Relaxed structures from a DFT study of La on Ge's site in GeTe (R3m)

They can include metastable forms and reference structures, such as a clean host or a free molecule. Learned potentials proposed many of the starting structures, and made any amorphous part.

A periodic cell (Ge24LaTe25, charge -3), relaxed in HSE06:
50
Lattice="0 0 -10.8076 10.4285 6.0209 -3.6025 0 -12.0418 -3.6025" pbc="T T T"
Te 10.401 -3.554 -16.366
Ge 8.44 -4.708 -14.537
Te 2.019 -6.074 -12.851
Te 6.167 -6.084 -12.857
Te 4.103 -2.435 -12.9
Te 8.256 -2.434 -12.862
Te 6.198 1.168 -12.844
Te 10.363 1.193 -12.834
Te 8.132 4.692 -12.742
Ge 6.2 -3.487 -11.023
Ge 4.253 -7.198 -10.936
Ge 0.049 -7.142 -10.917
Ge 2.172 -3.575 -10.896
Ge 4.268 0.022 -10.935
Ge 8.391 0.053 -10.929
Ge 6.163 3.552 -10.809
Te 8.179 -4.817 -9.388
Te 4.105 -4.851 -9.259
Te 10.374 -1.258 -9.293
Te 8.244 2.353 -9.251
Te 10.378 5.989 -9.259
Te 2.018 -8.47 -9.244
Te 2.123 -1.27 -9.16
Te 6.178 -1.242 -9.246
Te 4.048 2.331 -9.198
Ge 0.056 -9.619 -7.389
Ge 8.433 4.865 -7.418
Ge 2.173 -5.993 -7.336
Ge 6.266 -6.029 -7.3
Ge 0.147 -2.387 -7.328
Ge 4.273 -2.416 -7.313
Ge 8.422 -2.361 -7.292
Ge 2.137 1.226 -7.285
Ge 6.327 1.252 -7.335
Te 10.345 3.462 -5.788
Te 2.027 -3.682 -5.656
Te 8.284 -0.041 -5.658
Te 6.251 3.601 -5.684
Te 4.114 -7.263 -5.639
Te 6.215 -3.672 -5.628
Te 4.11 -0.045 -5.639
La 10.29 5.937 -3.878
Ge 0.085 -4.936 -3.819
Ge 2.128 -1.168 -3.786
Ge 4.351 2.509 -3.813
Ge 2.163 -8.362 -3.73
Ge 4.25 -4.812 -3.725
Ge 6.334 -1.149 -3.734
Ge 8.345 2.413 -3.695
Te 2.074 1.196 -2.17

A periodic cell (Ge24LaTe25, charge -2, net moment 1 μB), relaxed in HSE06:
50
Lattice="0 0 -10.8076 10.4285 6.0209 -3.6025 0 -12.0418 -3.6025" pbc="T T T"
Te 10.4 -3.548 -16.392
Ge 8.409 -4.731 -14.532
Te 2.038 -6.057 -12.868
Te 6.19 -6.052 -12.884
Te 4.125 -2.421 -12.919
Te 8.266 -2.417 -12.881
Te 6.223 1.176 -12.888
Te 10.389 1.191 -12.855
Te 8.209 4.738 -12.765
Ge 6.2 -3.475 -11.028
Ge 4.255 -7.188 -10.93
Ge 0.042 -7.136 -10.938
Ge 2.184 -3.568 -10.894
Ge 4.273 0.001 -10.908
Ge 8.409 0.04 -10.948
Ge 6.225 3.589 -10.813
Te 8.214 -4.785 -9.429
Te 2.06 -8.44 -9.289
Te 4.137 -4.84 -9.264
Te 6.204 -1.233 -9.265
Te 10.398 -1.243 -9.317
Te 8.286 2.361 -9.28
Te 10.395 5.998 -9.299
Te 2.129 -1.266 -9.188
Te 4.095 2.361 -9.249
Ge 0.071 -9.594 -7.395
Ge 8.444 4.872 -7.436
Ge 2.177 -5.977 -7.331
Ge 6.25 -5.991 -7.262
Ge 0.111 -2.401 -7.327
Ge 4.273 -2.423 -7.337
Ge 8.435 -2.353 -7.292
Ge 2.178 1.252 -7.273
Ge 6.334 1.251 -7.326
Te 10.392 3.48 -5.829
Te 4.133 -7.245 -5.683
Te 2.042 -3.679 -5.676
Te 6.229 -3.644 -5.65
Te 4.151 -0.022 -5.686
Te 8.307 -0.023 -5.662
Te 6.261 3.612 -5.71
Ge 4.34 2.501 -3.851
La 10.348 5.973 -3.922
Ge 0.094 -4.942 -3.823
Ge 2.159 -1.169 -3.791
Ge 2.143 -8.347 -3.704
Ge 4.243 -4.787 -3.743
Ge 6.346 -1.153 -3.729
Ge 8.367 2.381 -3.659
Te 2.111 1.216 -2.238

A periodic cell (Ge24LaTe25, charge +1), relaxed in DD-RSH-CAM:
50
Lattice="0 0 -10.8076 10.4285 6.0209 -3.6025 0 -12.0418 -3.6025" pbc="T T T"
Ge 8.288 -4.854 -14.442
Ge 10.385 -1.163 -14.443
Te 4.159 -2.384 -12.964
Te 2.122 -6.011 -12.919
Te 6.236 -6.025 -12.915
Te 8.346 -2.391 -12.937
Te 6.281 1.219 -12.941
Te 0.054 -9.526 -12.848
Te 8.282 4.777 -12.773
Ge 10.427 -3.621 -10.958
Ge 4.17 -7.255 -10.872
Ge 6.114 -3.549 -10.95
Ge 8.316 -0.032 -10.877
Ge 2.083 -3.619 -10.829
Ge 4.18 -0.017 -10.811
Ge 6.22 3.588 -10.846
Ge 10.37 3.578 -10.841
Te 8.259 -4.747 -9.483
Te 2.116 -8.411 -9.308
Te 0.034 -4.781 -9.293
Te 4.191 -4.809 -9.327
Te 6.289 -1.184 -9.316
Te 4.171 2.405 -9.265
Te 8.331 2.388 -9.312
Te 2.207 -1.216 -9.248
Ge 8.33 4.806 -7.373
Ge 2.075 -6.042 -7.256
Ge 10.415 1.043 -7.348
Ge 6.235 1.213 -7.269
Ge 6.226 -6.032 -7.212
Ge 4.189 -2.472 -7.24
Ge 8.341 -2.415 -7.227
Ge 2.114 1.217 -7.235
Te 0.017 -7.253 -5.76
Te 4.199 -7.218 -5.737
Te 2.106 -3.623 -5.733
Te 6.309 -3.607 -5.69
Te 0.011 0.002 -5.724
Te 4.206 0.012 -5.707
Te 8.364 0.007 -5.725
Te 6.299 3.633 -5.733
La 10.414 6.01 -3.973
Ge 2.081 -1.206 -3.754
Ge 4.284 2.469 -3.816
Ge 4.132 -4.83 -3.674
Ge 6.235 -1.207 -3.654
Ge 2.078 -8.42 -3.605
Ge 8.321 2.382 -3.61
Te 0.021 -2.521 -2.28
Te 2.17 1.248 -2.258

A periodic cell (Ge24LaTe25, charge -1), relaxed in DD-RSH-CAM:
50
Lattice="0 0 -10.8076 10.4285 6.0209 -3.6025 0 -12.0418 -3.6025" pbc="T T T"
Ge 8.295 -4.822 -14.483
Ge 10.416 -1.107 -14.55
Te 2.086 -6.012 -12.856
Te 6.23 -6.017 -12.889
Te 4.146 -2.409 -12.905
Te 8.308 -2.391 -12.875
Te 6.277 1.201 -12.914
Te 0.032 -9.516 -12.826
Te 8.287 4.779 -12.726
Ge 6.178 -3.502 -11.029
Ge 8.368 -0.011 -10.987
Ge 4.187 -7.226 -10.916
Ge 2.142 -3.595 -10.941
Ge 4.217 -0.054 -10.852
Ge 6.234 3.592 -10.853
Ge 10.411 3.57 -10.885
Te 8.268 -4.738 -9.447
Te 2.108 -8.401 -9.289
Te 4.163 -4.823 -9.259
Te 10.422 -1.228 -9.308
Te 4.165 2.401 -9.258
Te 8.335 2.376 -9.284
Te 0.005 -4.814 -9.232
Te 2.2 -1.239 -9.217
Te 6.261 -1.216 -9.248
Ge 0.02 -9.597 -7.385
Ge 4.25 -2.471 -7.355
Ge 8.348 4.814 -7.404
Ge 2.135 -5.987 -7.347
Ge 8.385 -2.372 -7.333
Ge 2.139 1.23 -7.252
Ge 6.271 1.214 -7.317
Ge 6.207 -5.986 -7.244
Te 4.186 -7.211 -5.716
Te 2.08 -3.657 -5.665
Te 0.017 0.004 -5.713
Te 4.207 -0.003 -5.687
Te 8.334 -0.012 -5.651
Te 6.302 3.635 -5.724
Te 6.271 -3.611 -5.635
Ge 4.266 2.458 -3.861
La 10.398 6 -3.925
Ge 0.062 -4.944 -3.832
Ge 4.173 -4.792 -3.777
Ge 2.132 -1.212 -3.785
Ge 6.317 -1.18 -3.751
Ge 2.062 -8.371 -3.642
Ge 8.351 2.341 -3.644
Te 0.03 -2.523 -2.24
Te 2.155 1.24 -2.24

A periodic cell (Ge24LaTe25, net moment 1 μB), relaxed in DD-RSH-CAM:
50
Lattice="0 0 -10.8076 10.4285 6.0209 -3.6025 0 -12.0418 -3.6025" pbc="T T T"
Ge 8.283 -4.843 -14.454
Ge 10.382 -1.145 -14.481
Te 2.102 -6.017 -12.888
Te 6.226 -6.028 -12.902
Te 4.156 -2.401 -12.931
Te 8.318 -2.401 -12.902
Te 6.273 1.199 -12.928
Te 0.038 -9.526 -12.839
Te 8.278 4.767 -12.754
Ge 10.425 -3.604 -10.962
Ge 6.135 -3.535 -10.981
Ge 4.169 -7.248 -10.884
Ge 2.115 -3.62 -10.877
Ge 8.335 -0.031 -10.913
Ge 10.387 3.566 -10.857
Ge 4.195 -0.042 -10.829
Ge 6.221 3.582 -10.845
Te 8.262 -4.755 -9.461
Te 2.105 -8.414 -9.3
Te 0.021 -4.8 -9.265
Te 4.174 -4.828 -9.285
Te 6.273 -1.207 -9.281
Te 4.16 2.392 -9.261
Te 8.329 2.371 -9.296
Te 2.202 -1.242 -9.231
Ge 8.337 4.806 -7.371
Ge 2.102 -6.018 -7.304
Ge 4.207 -2.486 -7.284
Ge 8.356 -2.391 -7.27
Ge 6.249 1.202 -7.285
Ge 6.213 -6.02 -7.22
Ge 2.12 1.215 -7.234
Te 0.006 -7.255 -5.729
Te 4.186 -7.222 -5.729
Te 2.085 -3.653 -5.692
Te 6.293 -3.615 -5.665
Te 0.008 -0.007 -5.712
Te 4.202 -0.008 -5.698
Te 8.342 -0.007 -5.677
Te 6.296 3.624 -5.728
La 10.396 5.992 -3.973
Ge 0.017 -4.97 -3.785
Ge 2.103 -1.219 -3.76
Ge 4.276 2.46 -3.828
Ge 4.142 -4.816 -3.706
Ge 6.276 -1.198 -3.708
Ge 2.066 -8.403 -3.618
Ge 8.33 2.357 -3.619
Te 0.018 -2.528 -2.259
Te 2.158 1.236 -2.252

A periodic cell (Ge24LaTe25, charge -3), relaxed in DD-RSH-CAM:
50
Lattice="0 0 -10.8076 10.4285 6.0209 -3.6025 0 -12.0418 -3.6025" pbc="T T T"
Te 10.425 -3.541 -16.345
Ge 8.4 -4.743 -14.549
Te 4.112 -2.42 -12.871
Te 2.049 -6.055 -12.83
Te 6.199 -6.056 -12.846
Te 8.284 -2.422 -12.844
Te 6.218 1.178 -12.827
Te 10.385 1.204 -12.812
Te 8.181 4.718 -12.715
Ge 4.215 -7.214 -10.962
Ge 6.196 -3.522 -11.026
Ge 4.243 0.015 -10.966
Ge 8.365 0.034 -10.957
Ge 0.024 -7.146 -10.934
Ge 2.136 -3.586 -10.938
Ge 6.15 3.547 -10.85
Te 8.195 -4.806 -9.363
Te 10.392 -1.256 -9.269
Te 2.046 -8.452 -9.221
Te 4.13 -4.847 -9.236
Te 6.215 -1.227 -9.227
Te 4.068 2.345 -9.189
Te 8.287 2.37 -9.243
Te 10.396 5.996 -9.24
Te 2.151 -1.249 -9.14
Ge 0.014 -9.624 -7.402
Ge 2.144 -6.01 -7.363
Ge 6.295 1.23 -7.36
Ge 8.396 4.842 -7.438
Ge 6.254 -6.038 -7.321
Ge 0.097 -2.404 -7.343
Ge 4.255 -2.436 -7.332
Ge 8.395 -2.388 -7.34
Ge 2.109 1.215 -7.294
Te 10.368 3.473 -5.762
Te 6.28 3.622 -5.662
Te 4.132 -7.253 -5.622
Te 2.049 -3.663 -5.64
Te 6.24 -3.657 -5.606
Te 4.136 -0.029 -5.62
Te 8.303 -0.029 -5.635
Ge 2.14 -8.383 -3.761
Ge 0.052 -4.921 -3.821
Ge 4.215 -4.822 -3.753
Ge 2.107 -1.204 -3.801
Ge 6.298 -1.166 -3.76
Ge 4.317 2.487 -3.841
La 10.329 5.959 -3.832
Ge 8.331 2.406 -3.721
Te 2.104 1.208 -2.145

A periodic cell (Ge24LaTe25, charge -2, net moment 1 μB), relaxed in DD-RSH-CAM:
50
Lattice="0 0 -10.8076 10.4285 6.0209 -3.6025 0 -12.0418 -3.6025" pbc="T T T"
Te 10.424 -3.531 -16.361
Ge 8.379 -4.754 -14.552
Te 6.215 -6.036 -12.863
Te 4.134 -2.411 -12.894
Te 8.297 -2.404 -12.862
Te 6.241 1.187 -12.858
Te 2.068 -6.04 -12.847
Te 10.412 1.206 -12.829
Te 8.235 4.751 -12.73
Ge 4.223 -7.208 -10.957
Ge 0.022 -7.137 -10.953
Ge 6.2 -3.504 -11.034
Ge 4.263 -0.002 -10.957
Ge 8.378 0.027 -10.976
Ge 2.148 -3.576 -10.94
Ge 6.215 3.584 -10.855
Te 8.222 -4.775 -9.39
Te 2.077 -8.427 -9.258
Te 4.152 -4.832 -9.25
Te 10.41 -1.241 -9.293
Te 8.312 2.376 -9.261
Te 10.41 6.006 -9.271
Te 2.156 -1.253 -9.157
Te 6.235 -1.216 -9.244
Te 4.111 2.372 -9.231
Ge 8.406 4.849 -7.463
Ge 0.036 -9.602 -7.41
Ge 2.156 -5.993 -7.356
Ge 4.26 -2.441 -7.352
Ge 6.302 1.235 -7.354
Ge 6.248 -5.994 -7.315
Ge 0.075 -2.415 -7.345
Ge 8.408 -2.38 -7.339
Ge 2.153 1.241 -7.303
Te 10.407 3.483 -5.79
Te 4.151 -7.236 -5.653
Te 2.07 -3.657 -5.658
Te 4.172 -0.013 -5.657
Te 6.283 3.625 -5.676
Te 6.255 -3.632 -5.624
Te 8.324 -0.015 -5.649
Ge 4.307 2.482 -3.877
La 10.378 5.989 -3.878
Ge 2.135 -8.355 -3.753
Ge 0.07 -4.926 -3.83
Ge 4.215 -4.807 -3.773
Ge 2.134 -1.194 -3.807
Ge 6.319 -1.162 -3.755
Ge 8.364 2.378 -3.713
Te 2.129 1.226 -2.204

A periodic cell (Ge24LaTe25, charge -1), relaxed in r2SCAN+rVV10:
50
Lattice="0 0 -10.8076 10.4285 6.0209 -3.6025 0 -12.0418 -3.6025" pbc="T T T"
Ge 10.42 -1.108 -14.533
Ge 8.295 -4.819 -14.437
Ge 8.35 2.364 -14.391
Te 6.276 1.203 -12.958
Te 0.032 -9.52 -12.865
Te 2.064 -6.017 -12.873
Te 6.223 -6.015 -12.927
Te 4.14 -2.419 -12.924
Te 8.282 -2.401 -12.888
Te 10.422 1.196 -12.853
Te 8.286 4.779 -12.771
Ge 6.157 -3.471 -11.034
Ge 8.395 -0.019 -10.959
Ge 4.18 -7.223 -10.861
Ge 2.185 -3.606 -10.911
Ge 4.212 -0.042 -10.785
Ge 6.242 3.596 -10.834
Ge 10.406 3.563 -10.835
Te 8.268 -4.752 -9.496
Te 2.104 -8.406 -9.324
Te 4.149 -4.828 -9.265
Te 2.194 -1.24 -9.26
Te 6.249 -1.233 -9.259
Te 10.412 -1.227 -9.327
Te 4.168 2.404 -9.269
Te 8.332 2.37 -9.318
Ge 2.147 -5.964 -7.35
Ge 8.37 4.83 -7.391
Ge 0.014 -9.605 -7.344
Ge 4.254 -2.469 -7.341
Ge 8.398 -2.338 -7.3
Ge 6.27 1.203 -7.258
Ge 6.229 -5.997 -7.185
Ge 2.147 1.237 -7.239
Te 4.183 -7.212 -5.759
Te 6.295 3.632 -5.751
Te 2.057 -3.672 -5.677
Te 6.256 -3.614 -5.652
Te 0.011 0 -5.732
Te 4.2 -0.005 -5.724
Te 8.324 -0.026 -5.657
La 10.399 6.004 -3.983
Ge 0.079 -4.974 -3.84
Ge 4.178 -4.768 -3.751
Ge 6.339 -1.179 -3.755
Ge 4.307 2.48 -3.838
Ge 2.12 -1.21 -3.745
Ge 2.072 -8.382 -3.586
Te 0.016 -2.512 -2.289
Te 2.161 1.244 -2.26
